Relaxed structures from a DFT study of Y on As's site in As2Se3 (C2/m)

They can include metastable forms and reference structures, such as a clean host or a free molecule. Learned potentials proposed many of the starting structures, and made any amorphous part.

A periodic cell (19 As, 30 Se and 1 Y atoms), relaxed in DD-RSH-CAM:
50
Lattice="-0.8078 0 9.4708 6.8407 -9.333 0.0162 6.8407 9.333 0.0162" pbc="T T T"
Se 4.996 -5.653 0.307
Se 11.822 0 0.346
Se 4.998 5.653 0.304
Se 5.104 -1.995 0.427
Se 5.106 1.997 0.422
As 9.52 -3.701 1.329
As 2.76 -1.859 1.346
As 9.533 0.001 1.298
As 2.759 1.861 1.345
As 9.517 3.702 1.329
Se 7.062 -3.758 2.689
Se 7.03 -0.002 2.672
Se 7.058 3.757 2.686
Se 7.133 -7.453 2.803
Se 7.13 7.452 2.804
Se 10.23 -1.848 3.208
Se 3.491 -0.002 3.246
Se 10.227 1.847 3.206
Se 3.453 -3.804 3.266
Se 3.457 3.8 3.267
As 7.986 -1.861 4.025
As 7.982 1.859 4.022
As 8.068 -5.577 4.146
As 1.25 -0.001 4.125
As 8.063 5.575 4.144
As 4.74 -1.948 5.273
As 4.741 1.946 5.274
As 4.787 -5.622 5.399
As 11.676 0 5.44
As 4.784 5.621 5.396
Se 2.534 -1.929 6.232
Se 2.536 1.927 6.233
Se 9.437 0 6.292
Se 9.424 -3.699 6.352
Se 9.426 3.699 6.355
Se 5.823 -0.003 6.502
Se 5.783 -3.741 6.682
Se 5.781 3.739 6.682
Se 5.781 -7.48 6.778
Se 5.78 7.48 6.775
Y 3.48 -0.002 8.076
As 3.394 -3.801 8.24
As 10.172 -1.845 8.162
As 10.172 1.844 8.163
As 3.396 3.798 8.239
Se 7.921 -5.627 9.219
Se 7.868 -1.872 9.179
Se 7.867 1.866 9.178
Se 7.921 5.624 9.215
Se 1.003 -0.001 9.374

A periodic cell (19 As, 30 Se and 1 Y atoms, charge -2), relaxed in DD-RSH-CAM:
50
Lattice="-0.8078 0 9.4708 6.8407 -9.333 0.0162 6.8407 9.333 0.0162" pbc="T T T"
Se 4.985 5.669 0.211
Se 5.001 -5.624 0.27
Se 5.104 -1.941 0.319
Se 11.81 0.001 0.299
Se 5.078 2.001 0.296
As 9.482 -3.658 1.229
As 2.747 -1.884 1.256
As 2.788 1.876 1.349
As 9.576 0.159 1.433
As 9.594 3.574 1.45
Se 6.95 0.023 2.619
Se 6.979 3.826 2.599
Se 7.129 -3.724 2.716
Se 7.207 7.484 2.828
Se 7.257 -7.437 2.921
Se 10.314 1.868 3.036
Se 3.482 -3.845 3.244
Se 10.237 -1.764 3.243
Se 3.635 0.032 3.223
Se 3.613 3.77 3.31
As 7.963 -1.826 3.993
As 7.212 1.933 4.125
As 8.075 5.576 4.096
As 1.435 0.042 4.206
As 8.264 -5.65 4.329
As 4.815 1.963 4.963
As 4.8 -1.943 5.247
As 4.757 5.657 5.322
As 4.683 -5.615 5.401
As 11.552 0.007 5.434
Se 2.557 -1.932 6.129
Se 9.391 -3.669 6.256
Se 9.329 0.038 6.327
Se 2.176 1.947 6.367
Se 9.328 3.721 6.389
Se 5.786 -0.029 6.461
Se 5.785 -3.783 6.636
Se 5.714 3.75 6.561
Se 5.746 7.523 6.727
Se 5.653 -7.472 6.777
Y 3.389 0.031 7.975
As 10.099 1.843 8.1
As 3.29 3.748 8.054
As 10.148 -1.824 8.217
As 3.362 -3.809 8.253
Se 7.832 -1.962 9.145
Se 7.826 1.876 9.212
Se 7.904 5.755 9.152
Se 7.885 -5.603 9.257
Se 0.983 0.033 9.411

A periodic cell (19 As, 30 Se and 1 Y atoms, charge +2), relaxed in DD-RSH-CAM:
50
Lattice="-0.8078 0 9.4708 6.8407 -9.333 0.0162 6.8407 9.333 0.0162" pbc="T T T"
Se 5.061 -5.547 0.336
Se 5.063 5.547 0.34
Se 11.917 0 0.46
Se 5.067 -1.204 0.575
Se 5.069 1.199 0.572
As 9.566 -3.74 1.379
As 2.579 -1.742 1.378
As 9.599 0 1.381
As 2.577 1.745 1.374
As 9.563 3.737 1.374
Se 7.11 -3.647 2.622
Se 7.108 3.643 2.618
Se 7.034 -7.385 2.711
Se 7.032 7.383 2.712
Se 7.136 -0.002 2.846
Se 3.43 -3.776 3.166
Se 3.207 -0.001 3.223
Se 3.431 3.77 3.164
Se 10.331 -1.886 3.331
Se 10.331 1.88 3.328
As 8.028 -5.534 4.038
As 8.026 5.528 4.037
As 8.076 -1.892 4.112
As 1.001 -0.003 4.112
As 8.076 1.888 4.109
As 4.75 -1.964 5.22
As 4.759 1.957 5.229
As 4.899 -5.62 5.379
As 11.737 0 5.418
As 4.903 5.617 5.383
Se 2.446 -2.024 6.005
Se 2.454 2.021 6.01
Se 9.55 -0.001 6.416
Se 9.522 -3.764 6.458
Se 9.52 3.761 6.456
Se 5.831 -3.68 6.62
Se 5.639 -0.006 6.563
Se 5.836 3.678 6.628
Se 5.906 -7.442 6.712
Se 5.91 7.44 6.709
Y 3.091 -0.004 7.762
As 3.311 -3.948 8.166
As 3.315 3.945 8.167
As 10.287 -1.798 8.283
As 10.286 1.793 8.28
Se 7.896 -5.499 9.182
Se 7.99 -1.799 9.207
Se 7.988 1.792 9.208
Se 7.893 5.492 9.181
Se 0.742 -0.002 9.357

A periodic cell (20 As and 30 Se atoms), relaxed in HSE06:
50
Lattice="-0.8078 0 9.4708 6.8407 -9.333 0.0162 6.8407 9.333 0.0162" pbc="T T T"
Se 4.99 -1.859 0.24
Se 5.025 1.835 0.194
Se 4.938 -5.579 0.318
Se 11.798 0 0.345
Se 5.007 5.586 0.253
As 9.553 -3.702 1.271
As 2.673 -1.845 1.255
As 9.531 0.027 1.324
As 2.711 1.821 1.251
As 9.524 3.759 1.341
Se 7.136 -7.446 2.727
Se 7.113 -3.763 2.722
Se 7.032 -0.003 2.723
Se 7.025 3.719 2.736
Se 7.081 7.465 2.709
Se 3.393 -3.787 3.184
Se 10.244 -1.831 3.208
Se 3.449 -0.024 3.221
Se 10.212 1.862 3.18
Se 3.494 3.736 3.333
As 1.219 -0.009 4.045
As 8.072 -5.602 4.113
As 8.014 -1.868 4.053
As 7.996 1.858 4.06
As 8.014 5.594 4.06
As 4.606 1.961 5.241
As 4.794 -5.621 5.428
As 4.778 -1.895 5.404
As 4.731 5.632 5.369
As 11.647 0.017 5.462
Se 9.376 -3.697 6.329
Se 2.55 -1.922 6.254
Se 9.417 0.006 6.328
Se 2.483 1.881 6.285
Se 9.402 3.7 6.317
Se 5.693 3.742 6.633
Se 5.655 -0.012 6.727
Se 5.773 -7.46 6.784
Se 5.74 -3.769 6.775
Se 5.743 7.49 6.771
As 3.408 0.001 8.086
As 3.321 3.744 8.116
As 3.297 -3.724 8.155
As 10.184 -1.858 8.178
As 10.107 1.876 8.183
Se 7.877 -5.621 9.205
Se 7.873 -1.925 9.209
Se 0.992 0.026 9.242
Se 7.844 1.854 9.159
Se 7.846 5.639 9.184

A periodic cell (19 As, 30 Se and 1 Y atoms, charge -2), relaxed in HSE06:
50
Lattice="-0.8078 0 9.4708 6.8407 -9.333 0.0162 6.8407 9.333 0.0162" pbc="T T T"
Se 4.964 -5.619 0.309
Se 11.793 0.042 0.332
Se 5.107 2.002 0.263
Se 5.051 5.732 0.276
Se 5.116 -1.978 0.362
As 9.603 -3.679 1.189
As 2.782 -1.894 1.229
As 2.831 1.861 1.275
As 9.584 3.59 1.444
As 9.565 0.168 1.46
Se 6.916 0.012 2.621
Se 6.922 3.856 2.598
Se 7.136 -3.775 2.776
Se 7.175 7.536 2.833
Se 7.245 -7.412 2.875
Se 10.25 1.891 3.045
Se 3.423 -3.852 3.226
Se 3.631 0.015 3.217
Se 10.219 -1.727 3.288
Se 3.64 3.775 3.335
As 7.959 -1.815 4.015
As 1.402 0.039 4.126
As 7.125 1.946 4.11
As 8.038 5.584 4.081
As 8.222 -5.59 4.26
As 4.724 1.996 4.888
As 4.845 -1.953 5.282
As 4.759 5.683 5.332
As 4.69 -5.638 5.427
As 11.564 0.022 5.45
Se 2.597 -1.926 6.134
Se 9.398 -3.659 6.258
Se 9.342 0.05 6.341
Se 9.319 3.731 6.401
Se 5.86 -0.092 6.457
Se 2.177 1.941 6.477
Se 5.676 3.745 6.529
Se 5.789 -3.83 6.657
Se 5.762 7.548 6.732
Se 5.646 -7.46 6.799
As 3.236 3.637 7.892
Y 3.493 -0.003 7.982
As 10.032 1.82 8.086
As 3.35 -3.839 8.257
As 10.212 -1.82 8.306
Se 7.903 5.776 9.133
Se 7.88 -1.999 9.171
Se 7.8 1.854 9.196
Se 7.911 -5.595 9.271
Se 1.043 0.036 9.37

A periodic cell (19 As, 30 Se and 1 Y atoms, charge -2), relaxed in DD-RSH-CAM:
50
Lattice="-0.8078 0 9.4708 6.8407 -9.333 0.0162 6.8407 9.333 0.0162" pbc="T T T"
Se 4.972 -5.623 0.3
Se 11.802 0.041 0.323
Se 5.114 2.004 0.267
Se 5.046 5.722 0.266
Se 5.124 -1.978 0.362
As 9.588 -3.674 1.195
As 2.778 -1.894 1.239
As 2.825 1.864 1.282
As 9.578 3.592 1.445
As 9.558 0.165 1.453
Se 6.925 0.015 2.616
Se 6.926 3.855 2.592
Se 7.134 -3.771 2.767
Se 7.178 7.53 2.831
Se 7.249 -7.415 2.879
Se 10.25 1.889 3.058
Se 3.441 -3.848 3.233
Se 3.641 0.016 3.221
Se 10.232 -1.736 3.286
Se 3.642 3.773 3.337
As 7.963 -1.82 4.015
As 1.405 0.036 4.14
As 7.141 1.946 4.11
As 8.045 5.584 4.091
As 8.222 -5.589 4.272
As 4.72 1.985 4.895
As 4.839 -1.947 5.275
As 4.757 5.676 5.319
As 4.683 -5.634 5.417
As 11.554 0.016 5.441
Se 2.583 -1.92 6.134
Se 9.39 -3.664 6.254
Se 9.331 0.046 6.337
Se 9.309 3.729 6.395
Se 5.856 -0.08 6.455
Se 2.172 1.946 6.466
Se 5.676 3.74 6.535
Se 5.786 -3.824 6.659
Se 5.76 7.545 6.732
Se 5.641 -7.462 6.799
As 3.248 3.649 7.907
Y 3.49 0.001 7.99
As 10.048 1.826 8.09
As 3.356 -3.835 8.249
As 10.212 -1.817 8.287
Se 7.903 5.769 9.143
Se 7.874 -1.984 9.171
Se 7.796 1.856 9.203
Se 7.907 -5.597 9.268
Se 1.039 0.034 9.369
